Relaxed structures: Mo3GeSi5

In Mo3GeSi5, one Si atom in 15 (next to 3 Ge, 5 Mo and 2 Si) was replaced by Al, As or Sb. All runs used one cell of 27 atoms, in which the atoms and the lattice relaxed.

Mo3GeSi5 (Fmm2), relaxed in r2SCAN:
{"group": "Fmm2", "cell": {"a": 4.557, "b": 13.672, "c": 7.878}, "sites": [["Ge", "4a", 0, 0, 0.3334], ["Mo", "4a", 0, 0, 0.9995], ["Mo", "8c", 0, 0.1677, 0.5017], ["Si", "4a", 0, 0, 0.6639], ["Si", "8c", 0, 0.1664, 0.8364], ["Si", "8c", 0, 0.1689, 0.1636]]}

Mo3GeSi5 (Fmm2), relaxed in PBEsol:
{"group": "Fmm2", "cell": {"a": 4.538, "b": 13.614, "c": 7.879}, "sites": [["Ge", "4a", 0, 0, 0.3333], ["Mo", "4a", 0, 0, 0.9994], ["Mo", "8c", 0, 0.1676, 0.5016], ["Si", "4a", 0, 0, 0.6641], ["Si", "8c", 0, 0.1664, 0.836], ["Si", "8c", 0, 0.1688, 0.1639]]}

Al substituting for Si (next to 3 Ge, 5 Mo and 2 Si) in Mo3GeSi5 (Fmm2), 1 in 15, relaxed in r2SCAN:
{"group": "Fmm2", "cell": {"a": 13.667, "b": 13.67, "c": 7.926}, "sites": [["Al", "4a", 0, 0, 0.6681], ["Ge", "4a", 0, 0, 0.3384], ["Ge", "8d", 0.1661, 0, 0.8334], ["Mo", "4a", 0, 0, 0.0056], ["Mo", "8c", 0, 0.1701, 0.4983], ["Mo", "8d", 0.1695, 0, 0.4963], ["Mo", "16e", 0.167, 0.168, 0.0018], ["Si", "8c", 0, 0.1665, 0.8372], ["Si", "8c", 0, 0.1685, 0.1647], ["Si", "8d", 0.1664, 0, 0.1649], ["Si", "16e", 0.1656, 0.1679, 0.6628], ["Si", "16e", 0.1672, 0.1668, 0.335]]}

Al substituting for Si (next to 3 Ge, 5 Mo and 2 Si) in Mo3GeSi5 (Fmm2), 1 in 15, relaxed in PBEsol:
{"group": "Fmm2", "cell": {"a": 13.613, "b": 13.615, "c": 7.925}, "sites": [["Al", "4a", 0, 0, 0.668], ["Ge", "4a", 0, 0, 0.3384], ["Ge", "8d", 0.1661, 0, 0.8333], ["Mo", "4a", 0, 0, 0.0053], ["Mo", "8c", 0, 0.1701, 0.4983], ["Mo", "8d", 0.1694, 0, 0.4963], ["Mo", "16e", 0.167, 0.1679, 0.0018], ["Si", "8c", 0, 0.1665, 0.8369], ["Si", "8c", 0, 0.1683, 0.1649], ["Si", "8d", 0.1664, 0, 0.165], ["Si", "16e", 0.1657, 0.1678, 0.6631], ["Si", "16e", 0.1672, 0.1668, 0.3348]]}

As substituting for Si (next to 3 Ge, 5 Mo and 2 Si) in Mo3GeSi5 (Fmm2), 1 in 15, relaxed in r2SCAN:
{"group": "Fmm2", "cell": {"a": 13.718, "b": 13.721, "c": 7.896}, "sites": [["As", "4a", 0, 0, 0.3357], ["Ge", "4a", 0, 0, 0.6736], ["Ge", "8d", 0.1701, 0, 0.1644], ["Mo", "4a", 0, 0, 0.0009], ["Mo", "8c", 0, 0.1676, 0.498], ["Mo", "8d", 0.166, 0, 0.4999], ["Mo", "16e", 0.1667, 0.1678, 0.9989], ["Si", "8c", 0, 0.1687, 0.8371], ["Si", "8c", 0, 0.1701, 0.1613], ["Si", "8d", 0.1665, 0, 0.8367], ["Si", "16e", 0.1666, 0.1665, 0.6636], ["Si", "16e", 0.1673, 0.1695, 0.3363]]}

As substituting for Si (next to 3 Ge, 5 Mo and 2 Si) in Mo3GeSi5 (Fmm2), 1 in 15, relaxed in PBEsol:
{"group": "Fmm2", "cell": {"a": 13.654, "b": 13.657, "c": 7.901}, "sites": [["As", "4a", 0, 0, 0.6645], ["Ge", "4a", 0, 0, 0.3269], ["Ge", "8d", 0.1698, 0, 0.8353], ["Mo", "4a", 0, 0, 0.9992], ["Mo", "8c", 0, 0.1675, 0.502], ["Mo", "8d", 0.166, 0, 0.5], ["Mo", "16e", 0.1668, 0.1678, 0.0011], ["Si", "8c", 0, 0.1686, 0.1632], ["Si", "8c", 0, 0.1698, 0.8383], ["Si", "8d", 0.1665, 0, 0.1634], ["Si", "16e", 0.1666, 0.1665, 0.336], ["Si", "16e", 0.1672, 0.1693, 0.6641]]}

Sb substituting for Si (next to 3 Ge, 5 Mo and 2 Si) in Mo3GeSi5 (Fmm2), 1 in 15, relaxed in r2SCAN:
{"group": "Fmm2", "cell": {"a": 13.799, "b": 13.806, "c": 7.944}, "sites": [["Ge", "4a", 0, 0, 0.6737], ["Ge", "8c", 0, 0.1722, 0.1627], ["Mo", "4a", 0, 0, 0.9946], ["Mo", "8c", 0, 0.1685, 0.5029], ["Mo", "8d", 0.17, 0, 0.5011], ["Mo", "16e", 0.1679, 0.1669, 0.999], ["Sb", "4a", 0, 0, 0.3312], ["Si", "8c", 0, 0.1663, 0.8367], ["Si", "8d", 0.1686, 0, 0.8369], ["Si", "8d", 0.1722, 0, 0.1591], ["Si", "16e", 0.1669, 0.167, 0.6639], ["Si", "16e", 0.1698, 0.1676, 0.3375]]}

Sb substituting for Si (next to 3 Ge, 5 Mo and 2 Si) in Mo3GeSi5 (Fmm2), 1 in 15, relaxed in PBEsol:
{"group": "Fmm2", "cell": {"a": 13.734, "b": 13.741, "c": 7.95}, "sites": [["Ge", "4a", 0, 0, 0.6735], ["Ge", "8c", 0, 0.1721, 0.1629], ["Mo", "4a", 0, 0, 0.9947], ["Mo", "8c", 0, 0.1685, 0.5029], ["Mo", "8d", 0.17, 0, 0.5011], ["Mo", "16e", 0.1679, 0.1669, 0.999], ["Sb", "4a", 0, 0, 0.3312], ["Si", "8c", 0, 0.1662, 0.8365], ["Si", "8d", 0.1684, 0, 0.8366], ["Si", "8d", 0.1721, 0, 0.1595], ["Si", "16e", 0.1668, 0.167, 0.6643], ["Si", "16e", 0.1696, 0.1675, 0.337]]}
